Relaxed structures: EuZn2PAs

Shear strain was applied to EuZn2PAs between [11-20] and [1-100]. The strain is the decrease of the right angle between them, in hundredths of a radian. Only the atoms relaxed in the strained cells.

EuZn2PAs (P3m1), +1.2% shear strain between [11-20] and [1-100], spin-polarized, relaxed in PBE (VASP):
5
Lattice="2.1069 3.6242 0 2.0635 -3.5992 0 0 0 -6.9435" pbc="T T T"
As 4.169 0.025 -5.123
Zn 2.083 1.217 -4.361
Zn 0.007 0 -2.492
P 2.095 1.216 -1.853
Eu 2.08 -1.191 -0.058

EuZn2PAs (P3m1), +2.4% shear strain between [11-20] and [1-100], spin-polarized, relaxed in PBE (VASP):
5
Lattice="2.1285 3.6367 0 2.0419 -3.5867 0 0 0 -6.9435" pbc="T T T"
As 4.167 0.051 -5.123
Zn 2.08 1.23 -4.36
Zn 0.013 -0.001 -2.492
P 2.104 1.228 -1.853
Eu 2.076 -1.179 -0.058

EuZn2PAs (P3m1), +3.6% shear strain between [11-20] and [1-100], spin-polarized, relaxed in PBE (VASP):
5
Lattice="2.1502 3.6492 0 2.0202 -3.5742 0 0 0 -6.9435" pbc="T T T"
As 4.166 0.076 -5.123
Zn 2.078 1.243 -4.359
Zn 0.019 -0.002 -2.493
P 2.113 1.241 -1.853
Eu 2.071 -1.166 -0.058
